Relaxed structures: HfSiC2

In HfSiC2, every Hf atom was replaced by Ti or Zr. Each began in the structure of HfSiC2, and the atoms and the lattice relaxed within its symmetry.

HfSiC2 (P3m1), relaxed in PBE (VASP):
{"group": "P3m1", "cell": {"a": 3.332, "c": 11.032}, "sites": [["C", "1a", 0, 0, 0.2783], ["C", "1b", "1/3", "2/3", 0.7237], ["C", "1c", "2/3", "1/3", 0.0027], ["C", "1c", "2/3", "1/3", 0.4994], ["Hf", "1b", "1/3", "2/3", 0.9262], ["Hf", "1c", "2/3", "1/3", 0.2012], ["Si", "1a", 0, 0, 0.4467], ["Si", "1c", "2/3", "1/3", 0.6738]]}

HfSiC2 (P3m1), relaxed in LDA (GPAW):
{"group": "P3m1", "cell": {"a": 3.284, "c": 10.89}, "sites": [["C", "1a", 0, 0, 0.2781], ["C", "1b", "1/3", "2/3", 0.7238], ["C", "1c", "2/3", "1/3", 0.0025], ["C", "1c", "2/3", "1/3", 0.4995], ["Hf", "1b", "1/3", "2/3", 0.9259], ["Hf", "1c", "2/3", "1/3", 0.2004], ["Si", "1a", 0, 0, 0.4471], ["Si", "1c", "2/3", "1/3", 0.6746]]}

HfSiC2 (P3m1), relaxed in LAK (VASP):
{"group": "P3m1", "cell": {"a": 3.34, "c": 11.025}, "sites": [["C", "1a", 0, 0, 0.2779], ["C", "1b", "1/3", "2/3", 0.724], ["C", "1c", "2/3", "1/3", 0.0031], ["C", "1c", "2/3", "1/3", 0.4992], ["Hf", "1b", "1/3", "2/3", 0.9267], ["Hf", "1c", "2/3", "1/3", 0.2023], ["Si", "1a", 0, 0, 0.4456], ["Si", "1c", "2/3", "1/3", 0.6731]]}

TiSiC2 (P3m1), relaxed in PBE (VASP):
{"group": "P3m1", "cell": {"a": 3.212, "c": 10.597}, "sites": [["C", "1a", 0, 0, 0.2663], ["C", "1b", "1/3", "2/3", 0.7338], ["C", "1c", "2/3", "1/3", 0.0006], ["C", "1c", "2/3", "1/3", 0.4993], ["Si", "1a", 0, 0, 0.4431], ["Si", "1c", "2/3", "1/3", 0.6817], ["Ti", "1b", "1/3", "2/3", 0.9317], ["Ti", "1c", "2/3", "1/3", 0.1955]]}

TiSiC2 (P3m1), relaxed in LDA (GPAW):
{"group": "P3m1", "cell": {"a": 3.171, "c": 10.426}, "sites": [["C", "1a", 0, 0, 0.2651], ["C", "1b", "1/3", "2/3", 0.7344], ["C", "1c", "2/3", "1/3", 0.0004], ["C", "1c", "2/3", "1/3", 0.499], ["Si", "1a", 0, 0, 0.4429], ["Si", "1c", "2/3", "1/3", 0.6828], ["Ti", "1b", "1/3", "2/3", 0.9323], ["Ti", "1c", "2/3", "1/3", 0.1951]]}

TiSiC2 (P3m1), relaxed in LAK (VASP):
{"group": "P3m1", "cell": {"a": 3.219, "c": 10.65}, "sites": [["C", "1a", 0, 0, 0.2683], ["C", "1b", "1/3", "2/3", 0.7325], ["C", "1c", "2/3", "1/3", 0.0012], ["C", "1c", "2/3", "1/3", 0.4995], ["Si", "1a", 0, 0, 0.4434], ["Si", "1c", "2/3", "1/3", 0.6801], ["Ti", "1b", "1/3", "2/3", 0.9305], ["Ti", "1c", "2/3", "1/3", 0.1965]]}

ZrSiC2 (P3m1), relaxed in LDA (GPAW):
{"group": "P3m1", "cell": {"a": 3.289, "c": 10.957}, "sites": [["C", "1a", 0, 0, 0.2799], ["C", "1b", "1/3", "2/3", 0.7217], ["C", "1c", "2/3", "1/3", 0.0027], ["C", "1c", "2/3", "1/3", 0.4993], ["Si", "1a", 0, 0, 0.448], ["Si", "1c", "2/3", "1/3", 0.6739], ["Zr", "1b", "1/3", "2/3", 0.9253], ["Zr", "1c", "2/3", "1/3", 0.2012]]}

ZrSiC2 (P3m1), relaxed in LAK (VASP):
{"group": "P3m1", "cell": {"a": 3.354, "c": 11.158}, "sites": [["C", "1a", 0, 0, 0.2813], ["C", "1b", "1/3", "2/3", 0.7208], ["C", "1c", "2/3", "1/3", 0.0032], ["C", "1c", "2/3", "1/3", 0.4994], ["Si", "1a", 0, 0, 0.4472], ["Si", "1c", "2/3", "1/3", 0.6716], ["Zr", "1b", "1/3", "2/3", 0.925], ["Zr", "1c", "2/3", "1/3", 0.2034]]}

TiSiC2 (P3m1), held on the lattice of HfSiC2, relaxed in PBE (VASP):
{"group": "P3m1", "cell": {"a": 3.332, "c": 11.032}, "sites": [["C", "1a", 0, 0, 0.2658], ["C", "1b", "1/3", "2/3", 0.7346], ["C", "1c", "2/3", "1/3", 0.0008], ["C", "1c", "2/3", "1/3", 0.4989], ["Si", "1a", 0, 0, 0.4418], ["Si", "1c", "2/3", "1/3", 0.6805], ["Ti", "1b", "1/3", "2/3", 0.9332], ["Ti", "1c", "2/3", "1/3", 0.1964]]}

TiSiC2 (P3m1), held on the lattice of HfSiC2, relaxed in LDA (GPAW):
{"group": "P3m1", "cell": {"a": 3.284, "c": 10.89}, "sites": [["C", "1a", 0, 0, 0.2651], ["C", "1b", "1/3", "2/3", 0.7352], ["C", "1c", "2/3", "1/3", 0.0007], ["C", "1c", "2/3", "1/3", 0.4988], ["Si", "1a", 0, 0, 0.4417], ["Si", "1c", "2/3", "1/3", 0.6814], ["Ti", "1b", "1/3", "2/3", 0.9334], ["Ti", "1c", "2/3", "1/3", 0.1957]]}

TiSiC2 (P3m1), held on the lattice of HfSiC2, relaxed in LAK (VASP):
{"group": "P3m1", "cell": {"a": 3.34, "c": 11.025}, "sites": [["C", "1a", 0, 0, 0.267], ["C", "1b", "1/3", "2/3", 0.7337], ["C", "1c", "2/3", "1/3", 0.0013], ["C", "1c", "2/3", "1/3", 0.499], ["Si", "1a", 0, 0, 0.4417], ["Si", "1c", "2/3", "1/3", 0.6793], ["Ti", "1b", "1/3", "2/3", 0.9329], ["Ti", "1c", "2/3", "1/3", 0.1971]]}
